Relaxed structures: TaNbO3

In TaNbO3, a fraction x of the Nb atoms was replaced by W. Every composition used one cell of 10 atoms with 2 of these sites, and the atoms and the lattice relaxed.

TaNbO3 (Cm), relaxed in LDA (SIESTA):
{"group": "Cm", "cell": {"a": 11.566, "b": 2.798, "c": 7.385, "beta": 112.67}, "sites": [["Nb", "2a", 0.1601, 0.5, 0.3565], ["Nb", "2a", 0.1619, 0, 0.8436], ["O", "2a", 0.0235, 0.5, 0.7964], ["O", "2a", 0.1378, 0, 0.5531], ["O", "2a", 0.1917, 0, 0.1543], ["O", "2a", 0.3129, 0.5, 0.8475], ["O", "2a", 0.3641, 0.5, 0.4477], ["O", "2a", 0.4717, 0, 0.2038], ["Ta", "2a", 0.3364, 0.5, 0.1538], ["Ta", "2a", 0.3398, 0, 0.6433]]}

Ta2NbWO6 (Cm), relaxed in LDA (SIESTA):
{"group": "Cm", "cell": {"a": 11.721, "b": 2.748, "c": 7.386, "beta": 113.77}, "sites": [["Nb", "2a", 0.158, 0.5, 0.3528], ["O", "2a", 0.0274, 0.5, 0.7982], ["O", "2a", 0.1418, 0, 0.5598], ["O", "2a", 0.1861, 0, 0.1471], ["O", "2a", 0.3155, 0.5, 0.8511], ["O", "2a", 0.3615, 0.5, 0.4449], ["O", "2a", 0.4715, 0, 0.2067], ["Ta", "2a", 0.3355, 0.5, 0.1527], ["Ta", "2a", 0.3408, 0, 0.6445], ["W", "2a", 0.1621, 0, 0.8421]]}

TaWO3 (Cm), relaxed in LDA (SIESTA):
{"group": "Cm", "cell": {"a": 11.742, "b": 2.732, "c": 7.368, "beta": 114.74}, "sites": [["O", "2a", 0.0254, 0.5, 0.7998], ["O", "2a", 0.1377, 0, 0.5508], ["O", "2a", 0.1858, 0, 0.1505], ["O", "2a", 0.3152, 0.5, 0.8506], ["O", "2a", 0.3609, 0.5, 0.4448], ["O", "2a", 0.4762, 0, 0.2113], ["Ta", "2a", 0.3384, 0.5, 0.1536], ["Ta", "2a", 0.3388, 0, 0.6437], ["W", "2a", 0.1604, 0, 0.8404], ["W", "2a", 0.1612, 0.5, 0.3546]]}
